Relaxed structures: Ti3Al

In Ti3Al, one Ti atom in 18 was replaced by Li, Ca or Re. All runs used one cell of 24 atoms, in which the atoms and the lattice relaxed.

Ti3Al (P63/mmc), relaxed in BEEF-vdW (VASP):
{"group": "P6_3/mmc", "cell": {"a": 5.748, "c": 4.649}, "sites": [["Al", "2c", "1/3", "2/3", 0.25], ["Ti", "6h", 0.1697, 0.3393, 0.75]]}

Ti3Al (P63/mmc), relaxed in r2SCAN+SOC (our DFT code):
{"group": "P6_3/mmc", "cell": {"a": 5.749, "c": 4.628}, "sites": [["Al", "2c", "1/3", "2/3", 0.25], ["Ti", "6h", 0.17, 0.3399, 0.75]]}

Li substituting for Ti in Ti3Al (P63/mmc), 1 in 18, relaxed in r2SCAN (our DFT code):
24
Lattice="-2.8822 -4.9645 4.6295 5.7545 0 4.6234 -2.8822 4.9645 4.6295" pbc="T T T"
Ti -1.482 -0.857 3.461
Ti 1.478 -0.838 3.459
Ti -0.029 1.674 3.465
Ti -1.442 -4.1 5.78
Al -2.896 -1.68 5.782
Li -0.004 -1.693 5.784
Al 2.888 -1.68 5.787
Ti 4.247 0.835 5.78
Ti -1.428 0.875 5.785
Ti 1.42 0.875 5.784
Ti -2.874 3.286 5.821
Al -0.004 3.335 5.784
Al -0.021 -3.308 8.089
Ti 2.873 -3.314 8.096
Ti 1.474 -0.857 8.108
Ti -4.281 -0.842 8.106
Ti -1.486 -0.838 8.11
Al -2.869 1.657 8.109
Ti 0.021 1.674 8.103
Al 2.873 1.652 8.096
Ti 1.39 4.123 8.092
Ti -0.017 -1.678 10.377
Ti 1.499 0.835 10.413
Ti -1.448 0.865 10.419

Li substituting for Ti in Ti3Al (P63/mmc), 1 in 18, relaxed in PBEsol (our DFT code):
24
Lattice="-2.8537 -4.9182 4.6024 5.6936 0 4.5938 -2.8537 4.9182 4.6024" pbc="T T T"
Ti -1.469 -0.842 3.436
Ti 1.461 -0.82 3.43
Ti -0.029 1.65 3.44
Ti -1.43 -4.081 5.741
Al -2.858 -1.663 5.749
Li -0.006 -1.674 5.749
Al 2.846 -1.663 5.75
Ti 4.207 0.829 5.743
Ti 1.406 0.859 5.748
Al -0.006 3.298 5.749
Ti -1.417 0.859 5.751
Ti -2.846 3.263 5.783
Al -0.024 -3.271 8.037
Ti 2.841 -3.288 8.046
Al 2.841 1.639 8.046
Ti 1.373 4.088 8.048
Ti -4.239 -0.83 8.053
Ti -1.472 -0.82 8.069
Ti 1.457 -0.842 8.063
Al -2.841 1.647 8.064
Ti 0.017 1.65 8.058
Ti -0.019 -1.655 10.318
Ti 1.475 0.829 10.35
Ti -1.435 0.837 10.36

Li substituting for Ti in Ti3Al (P63/mmc), 1 in 18, relaxed in BEEF-vdW (VASP):
24
Lattice="-2.8832 -4.9655 4.645 5.756 0 4.6385 -2.8832 4.9655 4.645" pbc="T T T"
Ti -1.48 -0.855 3.472
Ti 1.475 -0.832 3.468
Ti -0.029 1.668 3.475
Ti -1.442 -4.11 5.798
Al -2.89 -1.678 5.802
Li -0.004 -1.686 5.803
Al 2.881 -1.678 5.805
Ti 4.255 0.836 5.799
Ti -1.431 0.865 5.804
Ti 1.422 0.865 5.803
Ti -2.874 3.293 5.836
Al -0.004 3.332 5.803
Al -0.022 -3.304 8.114
Ti 2.874 -3.32 8.123
Ti 1.472 -0.855 8.135
Ti -4.284 -0.838 8.129
Ti -1.484 -0.832 8.139
Al -2.87 1.662 8.138
Ti 0.021 1.668 8.132
Al 2.874 1.653 8.123
Ti 1.392 4.127 8.122
Ti -0.018 -1.673 10.416
Ti 1.492 0.836 10.447
Ti -1.45 0.856 10.454

Li substituting for Ti in Ti3Al (P63/mmc), 1 in 18, relaxed in r2SCAN+SOC (our DFT code):
24
Lattice="-2.8836 -4.963 4.6273 5.7585 0 4.6218 -2.8836 4.963 4.6273" pbc="T T T"
Ti -1.483 -0.857 3.459
Ti 1.478 -0.839 3.455
Ti -0.031 1.672 3.46
Ti -1.444 -4.1 5.776
Al -2.896 -1.678 5.779
Li -0.004 -1.692 5.782
Al 2.889 -1.678 5.784
Ti 4.251 0.837 5.776
Ti -1.43 0.874 5.784
Ti 1.423 0.874 5.78
Ti -2.876 3.287 5.817
Al -0.004 3.332 5.782
Al -0.021 -3.307 8.087
Ti 2.876 -3.313 8.093
Ti 1.476 -0.857 8.105
Ti -4.282 -0.841 8.101
Ti -1.485 -0.839 8.108
Al -2.87 1.656 8.104
Ti 0.024 1.672 8.103
Al 2.876 1.652 8.093
Ti 1.391 4.122 8.09
Ti -0.015 -1.676 10.373
Ti 1.5 0.837 10.409
Ti -1.447 0.863 10.415

Li substituting for Ti in Ti3Al (P63/mmc), 1 in 18, relaxed in HSE06 (our DFT code):
24
Lattice="-2.8786 -4.958 4.6066 5.7438 0 4.5984 -2.8786 4.958 4.6066" pbc="T T T"
Ti -1.478 -0.851 3.445
Ti 1.473 -0.846 3.43
Ti -0.039 1.684 3.436
Al -2.893 -1.683 5.746
Ti 4.232 0.831 5.747
Ti 1.409 0.884 5.745
Ti -1.446 -4.095 5.754
Li -0.006 -1.711 5.755
Al 2.882 -1.683 5.763
Ti -1.42 0.884 5.765
Ti -2.879 3.274 5.805
Al -0.006 3.328 5.755
Al -0.02 -3.301 8.035
Ti 2.866 -3.297 8.054
Ti 1.467 -0.851 8.065
Ti -4.271 -0.84 8.057
Ti -1.484 -0.846 8.079
Al -2.869 1.657 8.081
Ti 0.028 1.684 8.074
Al 2.866 1.651 8.054
Ti 1.381 4.118 8.059
Ti -0.011 -1.684 10.311
Ti 1.501 0.831 10.361
Ti -1.444 0.863 10.362

Ca substituting for Ti in Ti3Al (P63/mmc), 1 in 18, relaxed in r2SCAN (our DFT code):
24
Lattice="-2.8974 -5.0328 4.6885 5.7886 0 4.6846 -2.8974 5.0328 4.6885" pbc="T T T"
Ti -1.525 -0.803 3.449
Ti 1.534 -0.823 3.444
Ti 0.019 1.695 3.514
Ti -1.454 -4.256 5.843
Al 2.964 -1.699 5.845
Ti -1.498 0.923 5.848
Al -2.97 -1.699 5.873
Ca -0.003 -1.69 5.859
Ti 1.493 0.923 5.87
Ti 4.313 0.855 5.867
Ti -2.891 3.326 5.897
Al -0.003 3.34 5.859
Al -2.91 1.635 8.149
Ti 2.892 -3.311 8.201
Ti -4.333 -0.875 8.216
Ti -0.024 1.695 8.204
Al 2.892 1.705 8.201
Ti 1.431 4.158 8.191
Al 0.007 -3.398 8.258
Ti -1.54 -0.823 8.274
Ti 1.52 -0.803 8.269
Ti -0.012 -1.707 10.509
Ti 1.471 0.855 10.536
Ti -1.449 0.776 10.563

Ca substituting for Ti in Ti3Al (P63/mmc), 1 in 18, relaxed in PBEsol (our DFT code):
24
Lattice="-2.8676 -4.9782 4.6608 5.7289 0 4.6568 -2.8676 4.9782 4.6608" pbc="T T T"
Ti -1.51 -0.797 3.426
Ti 1.516 -0.806 3.424
Ti 0.018 1.675 3.495
Ti -1.44 -4.219 5.807
Al -2.935 -1.68 5.839
Ca -0.003 -1.672 5.824
Al 2.93 -1.68 5.809
Ti 4.275 0.845 5.834
Ti -1.488 0.905 5.81
Ti 1.482 0.905 5.838
Al -0.003 3.301 5.824
Ti -2.855 3.294 5.852
Al -2.881 1.627 8.098
Ti 1.415 4.118 8.144
Al 0.008 -3.351 8.211
Ti 2.862 -3.283 8.153
Ti -4.287 -0.86 8.165
Ti -1.521 -0.806 8.225
Ti 1.504 -0.797 8.222
Ti -0.024 1.675 8.153
Al 2.862 1.687 8.153
Ti -0.018 -1.684 10.457
Ti -1.433 0.759 10.502
Ti 1.448 0.845 10.471

Ca substituting for Ti in Ti3Al (P63/mmc), 1 in 18, relaxed in BEEF-vdW (VASP):
24
Lattice="-2.899 -5.0325 4.7058 5.7913 0 4.7015 -2.899 5.0325 4.7058" pbc="T T T"
Ti -1.525 -0.803 3.461
Ti 1.533 -0.818 3.457
Ti 0.02 1.693 3.525
Ti -1.455 -4.265 5.863
Al -2.968 -1.695 5.896
Ca -0.003 -1.692 5.88
Al 2.963 -1.695 5.865
Ti -1.502 0.917 5.866
Ti 1.497 0.917 5.895
Ti 4.321 0.855 5.89
Ti -2.89 3.329 5.912
Al -0.003 3.336 5.88
Ti 2.893 -3.315 8.231
Ti -4.336 -0.871 8.245
Al -2.913 1.641 8.177
Ti -0.025 1.693 8.236
Al 2.893 1.706 8.231
Ti 1.431 4.161 8.222
Al 0.008 -3.392 8.29
Ti -1.539 -0.818 8.304
Ti 1.519 -0.803 8.3
Ti -0.015 -1.704 10.554
Ti -1.45 0.768 10.604
Ti 1.465 0.855 10.573

Ca substituting for Ti in Ti3Al (P63/mmc), 1 in 18, relaxed in r2SCAN+SOC (our DFT code):
24
Lattice="-2.8999 -5.0312 4.6851 5.794 0 4.6815 -2.8999 5.0312 4.6851" pbc="T T T"
Ti -1.529 -0.804 3.448
Ti 1.537 -0.821 3.442
Ti 0.019 1.693 3.51
Ti -1.453 -4.255 5.838
Al 2.966 -1.697 5.841
Ti -1.502 0.922 5.842
Al -2.971 -1.697 5.869
Ca -0.002 -1.689 5.855
Ti 1.497 0.922 5.867
Ti 4.316 0.857 5.862
Ti -2.893 3.326 5.893
Al -0.002 3.339 5.855
Al -2.912 1.634 8.142
Ti 2.895 -3.311 8.196
Ti -4.338 -0.876 8.208
Ti -0.024 1.693 8.2
Al 2.895 1.705 8.196
Ti 1.433 4.155 8.186
Al 0.008 -3.397 8.252
Ti -1.542 -0.821 8.268
Ti 1.524 -0.804 8.262
Ti -0.011 -1.705 10.502
Ti 1.473 0.857 10.529
Ti -1.451 0.776 10.557

Ca substituting for Ti in Ti3Al (P63/mmc), 1 in 18, relaxed in HSE06 (our DFT code):
24
Lattice="-2.8952 -5.0292 4.6636 5.7832 0 4.6591 -2.8952 5.0292 4.6636" pbc="T T T"
Ti -1.532 -0.804 3.45
Ti 1.536 -0.821 3.417
Ti 0.023 1.703 3.485
Ti -1.435 -4.242 5.814
Al -2.967 -1.701 5.836
Ca -0.003 -1.69 5.828
Al 2.961 -1.701 5.819
Ti 4.297 0.845 5.82
Ti -1.483 0.953 5.813
Ti 1.477 0.953 5.842
Al -0.003 3.342 5.828
Ti -2.908 3.313 5.882
Al -2.905 1.627 8.118
Ti 1.431 4.136 8.149
Al 0.003 -3.402 8.201
Ti 2.889 -3.311 8.157
Ti -4.332 -0.894 8.17
Ti -1.542 -0.821 8.238
Ti 1.526 -0.804 8.205
Ti -0.029 1.703 8.17
Al 2.889 1.703 8.157
Ti 0.006 -1.717 10.437
Ti -1.467 0.787 10.505
Ti 1.48 0.845 10.495

Re substituting for Ti in Ti3Al (P63/mmc), 1 in 18, relaxed in r2SCAN (our DFT code):
24
Lattice="-2.9241 -4.8616 4.6118 5.8373 0 4.6051 -2.9241 4.8616 4.6118" pbc="T T T"
Ti -1.506 -0.917 3.495
Ti 1.494 -0.909 3.483
Ti -0.05 1.565 3.494
Ti -1.406 -3.893 5.775
Al -2.937 -1.633 5.771
Al 2.928 -1.633 5.753
Re -0.005 -1.371 5.762
Ti -1.518 0.814 5.772
Ti 1.509 0.814 5.752
Ti 4.349 0.854 5.763
Ti -2.913 3.262 5.756
Al -0.005 3.275 5.762
Ti -1.503 -0.909 8.041
Ti 1.497 -0.917 8.029
Ti 0.04 1.565 8.03
Ti 2.914 -3.313 8.065
Al -0.012 -3.248 8.066
Ti -4.318 -0.849 8.075
Al -2.921 1.614 8.07
Al 2.914 1.593 8.065
Ti 1.385 4.013 8.061
Ti -0.021 -1.599 10.38
Ti 1.48 0.854 10.366
Ti -1.527 0.968 10.36

Re substituting for Ti in Ti3Al (P63/mmc), 1 in 18, relaxed in PBEsol (our DFT code):
24
Lattice="-2.8935 -4.8126 4.5874 5.7815 0 4.584 -2.8935 4.8126 4.5874" pbc="T T T"
Ti -1.492 -0.9 3.473
Ti 1.489 -0.891 3.462
Ti -0.044 1.533 3.468
Ti -1.388 -3.867 5.741
Al -2.902 -1.616 5.742
Al 2.898 -1.616 5.724
Re -0.002 -1.354 5.733
Ti -1.493 0.812 5.74
Ti 1.488 0.812 5.726
Ti 4.304 0.838 5.731
Ti -2.891 3.242 5.729
Al -0.002 3.233 5.733
Ti 2.888 -3.283 8.025
Al -0.012 -3.211 8.022
Ti -1.494 -0.891 8.003
Ti 1.488 -0.9 7.992
Ti -4.28 -0.841 8.036
Ti 0.039 1.533 7.998
Al -2.886 1.602 8.031
Al 2.888 1.583 8.025
Ti 1.382 3.971 8.017
Ti -0.008 -1.571 10.324
Ti 1.472 0.838 10.318
Ti -1.51 0.945 10.312

Re substituting for Ti in Ti3Al (P63/mmc), 1 in 18, relaxed in BEEF-vdW (VASP):
24
Lattice="-2.9207 -4.8716 4.6302 5.8336 0 4.6254 -2.9207 4.8716 4.6302" pbc="T T T"
Ti -1.502 -0.91 3.504
Ti 1.495 -0.899 3.492
Ti -0.045 1.565 3.501
Ti -1.406 -3.918 5.796
Al -2.931 -1.634 5.796
Al 2.924 -1.634 5.776
Re -0.003 -1.384 5.786
Ti -1.506 0.819 5.793
Ti 1.5 0.819 5.778
Ti 4.346 0.85 5.784
Ti -2.913 3.271 5.782
Al -0.003 3.276 5.786
Al -0.013 -3.254 8.098
Ti 2.914 -3.316 8.098
Ti -1.502 -0.899 8.079
Ti 1.496 -0.91 8.067
Ti -4.321 -0.849 8.109
Al -2.914 1.618 8.104
Ti 0.039 1.565 8.071
Al 2.914 1.6 8.098
Ti 1.394 4.022 8.093
Ti -0.014 -1.6 10.42
Ti 1.481 0.85 10.413
Ti -1.521 0.953 10.406

Re substituting for Ti in Ti3Al (P63/mmc), 1 in 18, relaxed in r2SCAN+SOC (our DFT code):
24
Lattice="-2.9238 -4.8609 4.6097 5.8402 0 4.6052 -2.9238 4.8609 4.6097" pbc="T T T"
Ti -1.506 -0.917 3.493
Ti 1.495 -0.91 3.483
Ti -0.051 1.563 3.492
Ti 1.51 0.816 5.75
Ti -1.404 -3.894 5.774
Al -2.936 -1.633 5.769
Al 2.93 -1.633 5.752
Re -0.003 -1.373 5.76
Ti -1.516 0.816 5.771
Ti 4.351 0.853 5.762
Ti -2.913 3.263 5.752
Al -0.003 3.274 5.76
Ti -1.501 -0.91 8.037
Ti 1.5 -0.917 8.028
Ti 0.045 1.563 8.028
Ti 2.917 -3.314 8.063
Al -0.01 -3.246 8.064
Ti -4.317 -0.846 8.073
Al -2.92 1.615 8.066
Al 2.917 1.593 8.063
Ti 1.387 4.015 8.058
Ti -0.017 -1.597 10.378
Ti 1.484 0.853 10.363
Ti -1.526 0.967 10.356

Re substituting for Ti in Ti3Al (P63/mmc), 1 in 18, relaxed in HSE06 (our DFT code):
24
Lattice="-2.9284 -4.8539 4.5883 5.8294 0 4.5711 -2.9284 4.8539 4.5883" pbc="T T T"
Ti -1.514 -0.916 3.486
Ti 1.489 -0.916 3.455
Ti -0.071 1.569 3.482
Ti -1.426 -3.89 5.748
Al -2.942 -1.638 5.741
Al 2.919 -1.638 5.715
Re -0.011 -1.349 5.728
Ti -1.538 0.803 5.748
Ti 1.515 0.803 5.709
Ti 4.345 0.857 5.73
Ti -2.906 3.251 5.72
Al -0.011 3.276 5.728
Ti 2.903 -3.3 8.014
Al -0.016 -3.243 8.013
Ti -1.511 -0.916 8.001
Ti 1.492 -0.916 7.971
Ti -4.319 -0.838 8.017
Al -2.935 1.611 8.031
Ti 0.048 1.569 7.975
Al 2.903 1.586 8.014
Ti 1.368 4.016 8.027
Ti -0.045 -1.603 10.325
Ti 1.462 0.857 10.298
Ti -1.525 0.964 10.297
